ZrW2NbC4 (C2/m)

This crystal was built from ZrW2TiC4 (C2/m; itself made from ZrWC2 by substitution) by replacing Ti by Nb.

How was it computed?
r2SCAN: meta-GGA DFT (VASP), gave the structure
PBEsol: plane-wave DFT (VASP), relaxed for itself
SevenNet-0: machine-learned potential, relaxed for itself

Computing times, on virtual CPUs of a shared Intel Xeon server
Method | k-points | One run
r2SCAN (VASP) | 12×12×7 | 3.9 min on 8 CPUs
PBEsol (VASP) | 12×12×7 | 3.1 min on 6 CPUs
LAK (VASP) | 12×12×7 | 6.6 min on 6 CPUs
SevenNet-0 | n/a | under 1 s on 1 CPU
One run is the wall time to compute the 8-atom cell from scratch, at fixed geometry with those k-points, plus any analysis of its bands, orbitals and charges, which differs between methods.

The formation energy's elemental references include diamond-cubic C. The density of states is a broadened average over interpolated bands, and can be 20% or more from the value at the Fermi level itself.

What does the calculation predict?
Property | Method and value
Formation energy (eV/atom) | r2SCAN gives −0.404, PBEsol gives −0.378, SevenNet-0 gives −0.344
Volume per atom (Å³) | r2SCAN gives 11.20, PBEsol gives 10.97, SevenNet-0 gives 11.30
Bulk modulus (GPa) | SevenNet-0 gives 311
Density of states at E_F (states/eV per atom) | r2SCAN gives 0.25, PBEsol gives 0.27

It has no band gap in r2SCAN, and the states at the Fermi level are mainly W d, Nb d and C p.

What is known of its stability?
At 0 K, SevenNet-0 finds it unstable, with imaginary vibration in a supercell of 64 atoms (down to 41i cm⁻¹).

Where are the atoms?
The crystal is monoclinic (C2/m). Its primitive cell in POSCAR format:
ZrW2NbC4
1.0
5.4484 -0.015 0.0093
4.5466 3.0023 0.0093
-0.8819 -0.2636 5.4508
C Nb Zr W
4 1 1 2
Direct
0.364 0.364 0.1281
0.1241 0.1241 0.3763
0.8759 0.8759 0.6237
0.636 0.636 0.8719
0.5 0.5 0.5
0 0 0
0.751 0.751 0.276
0.249 0.249 0.724